Relaxed structures: Cu2InGaSe4

In Cu2InGaSe4, one Ga atom in 4 was replaced by Ge, Cd or Sn. All runs used one cell of 32 atoms, in which the atoms and the lattice relaxed.

Cu2InGaSe4 (I-4), relaxed in PBE (GPAW):
{"group": "I-4", "cell": {"a": 5.781, "c": 11.546}, "sites": [["Cu", "2a", 0, 0, 0], ["Cu", "2d", 0, 0.5, 0.75], ["Ga", "2b", 0, 0, 0.5], ["In", "2c", 0, 0.5, 0.25], ["Se", "8g", 0.2323, 0.737, 0.8803]]}

Ge substituting for Ga in Cu2InGaSe4 (I-4), 1 in 4, relaxed in PBE (GPAW):
{"group": "I-4", "cell": {"a": 8.194, "c": 23.19}, "sites": [["Cu", "4e", 0, 0, 0.2484], ["Cu", "4f", 0, 0.5, 0.5005], ["Cu", "8g", 0.2493, 0.7494, 0.3747], ["Ga", "2b", 0, 0, 0.5], ["Ga", "2c", 0, 0.5, 0.25], ["Ga", "2d", 0, 0.5, 0.75], ["Ge", "2a", 0, 0, 0], ["In", "8g", 0.2461, 0.2482, 0.374], ["Se", "8g", 0.0143, 0.7511, 0.8104], ["Se", "8g", 0.0144, 0.2626, 0.0618], ["Se", "8g", 0.0153, 0.2515, 0.5601], ["Se", "8g", 0.0171, 0.7543, 0.3084]]}

Cd substituting for Ga in Cu2InGaSe4 (I-4), 1 in 4, relaxed in PBE (GPAW):
{"group": "I-4", "cell": {"a": 8.168, "c": 23.362}, "sites": [["Cd", "2a", 0, 0, 0], ["Cu", "4e", 0, 0, 0.2459], ["Cu", "4f", 0, 0.5, 0.0009], ["Cu", "8g", 0.2445, 0.7536, 0.3733], ["Ga", "2b", 0, 0, 0.5], ["Ga", "2c", 0, 0.5, 0.25], ["Ga", "2d", 0, 0.5, 0.75], ["In", "8g", 0.245, 0.2517, 0.3749], ["Se", "8g", 0.0145, 0.7576, 0.307], ["Se", "8g", 0.0148, 0.2528, 0.5598], ["Se", "8g", 0.0149, 0.7494, 0.8113], ["Se", "8g", 0.0183, 0.2657, 0.0643]]}

Sn substituting for Ga in Cu2InGaSe4 (I-4), 1 in 4, relaxed in PBE (GPAW):
{"group": "I-4", "cell": {"a": 8.219, "c": 23.338}, "sites": [["Cu", "4e", 0, 0, 0.246], ["Cu", "4f", 0, 0.5, 0.5017], ["Cu", "8g", 0.2464, 0.2464, 0.6266], ["Ga", "2b", 0, 0, 0.5], ["Ga", "2c", 0, 0.5, 0.25], ["Ga", "2d", 0, 0.5, 0.75], ["In", "8g", 0.2434, 0.2457, 0.3727], ["Se", "8g", 0.0142, 0.7491, 0.811], ["Se", "8g", 0.0146, 0.2745, 0.0657], ["Se", "8g", 0.015, 0.2511, 0.5602], ["Se", "8g", 0.0171, 0.757, 0.3065], ["Sn", "2a", 0, 0, 0]]}
